Relaxed structures: Cl

Hydrostatic pressure was applied to Cl. The atoms and the lattice relaxed at each pressure.

Cl (Cmce), relaxed in rev-vdW-DF2 (Quantum ESPRESSO):
{"group": "Cmce", "cell": {"a": 6.34, "b": 3.994, "c": 8.026}, "sites": [["Cl", "8f", 0, 0.1304, 0.6102]]}

Cl (Cmce), relaxed in r2SCAN+D3(BJ) (VASP):
{"group": "Cmce", "cell": {"a": 6.281, "b": 4.057, "c": 8.164}, "sites": [["Cl", "8f", 0, 0.1221, 0.6064]]}

Cl (Cmce), relaxed in LDA (VASP) (doubtful: it relaxed to a cell whose proportions differ from the given one's by over 8%):
{"group": "Cmce", "cell": {"a": 6.157, "b": 3.728, "c": 7.807}, "sites": [["Cl", "8f", 0, 0.1366, 0.6128]]}

Cl (Cmce), at 1.5 GPa, relaxed in HSE06+D3 (VASP):
{"group": "Cmce", "cell": {"a": 6.209, "b": 4.142, "c": 8.097}, "sites": [["Cl", "8f", 0, 0.1209, 0.6048]]}

Cl (Cmce), at 1.5 GPa, relaxed in rev-vdW-DF2 (Quantum ESPRESSO):
{"group": "Cmce", "cell": {"a": 6.052, "b": 3.87, "c": 7.893}, "sites": [["Cl", "8f", 0, 0.1363, 0.6118]]}

Cl (Cmce), at 1.5 GPa, relaxed in r2SCAN+D3(BJ) (VASP):
{"group": "Cmce", "cell": {"a": 6.002, "b": 3.923, "c": 7.995}, "sites": [["Cl", "8f", 0, 0.128, 0.6082]]}

Cl (Cmce), at 1.5 GPa, relaxed in LDA (SIESTA):
{"group": "Cmce", "cell": {"a": 5.806, "b": 3.67, "c": 7.68}, "sites": [["Cl", "8f", 0, 0.1488, 0.6157]]}

Cl (Cmce), at 3 GPa, relaxed in HSE06+D3 (VASP):
{"group": "Cmce", "cell": {"a": 5.962, "b": 4.009, "c": 7.947}, "sites": [["Cl", "8f", 0, 0.1258, 0.6064]]}

Cl (Cmce), at 3 GPa, relaxed in rev-vdW-DF2 (Quantum ESPRESSO):
{"group": "Cmce", "cell": {"a": 5.884, "b": 3.791, "c": 7.807}, "sites": [["Cl", "8f", 0, 0.1404, 0.6129]]}

Cl (Cmce), at 3 GPa, relaxed in r2SCAN+D3(BJ) (VASP):
{"group": "Cmce", "cell": {"a": 5.844, "b": 3.836, "c": 7.895}, "sites": [["Cl", "8f", 0, 0.1318, 0.6094]]}

Cl (Cmce), at 6 GPa, relaxed in HSE06+D3 (VASP):
{"group": "Cmce", "cell": {"a": 5.691, "b": 3.842, "c": 7.771}, "sites": [["Cl", "8f", 0, 0.1319, 0.6085]]}

Cl (Cmce), at 6 GPa, relaxed in rev-vdW-DF2 (Quantum ESPRESSO):
{"group": "Cmce", "cell": {"a": 5.666, "b": 3.683, "c": 7.687}, "sites": [["Cl", "8f", 0, 0.146, 0.6143]]}

Cl (Cmce), at 6 GPa, relaxed in r2SCAN+D3(BJ) (VASP):
{"group": "Cmce", "cell": {"a": 5.644, "b": 3.717, "c": 7.76}, "sites": [["Cl", "8f", 0, 0.1369, 0.611]]}

Cl (Cmce), at 6 GPa, relaxed in LDA (VASP):
{"group": "Cmce", "cell": {"a": 5.567, "b": 3.547, "c": 7.567}, "sites": [["Cl", "8f", 0, 0.1486, 0.6152]]}
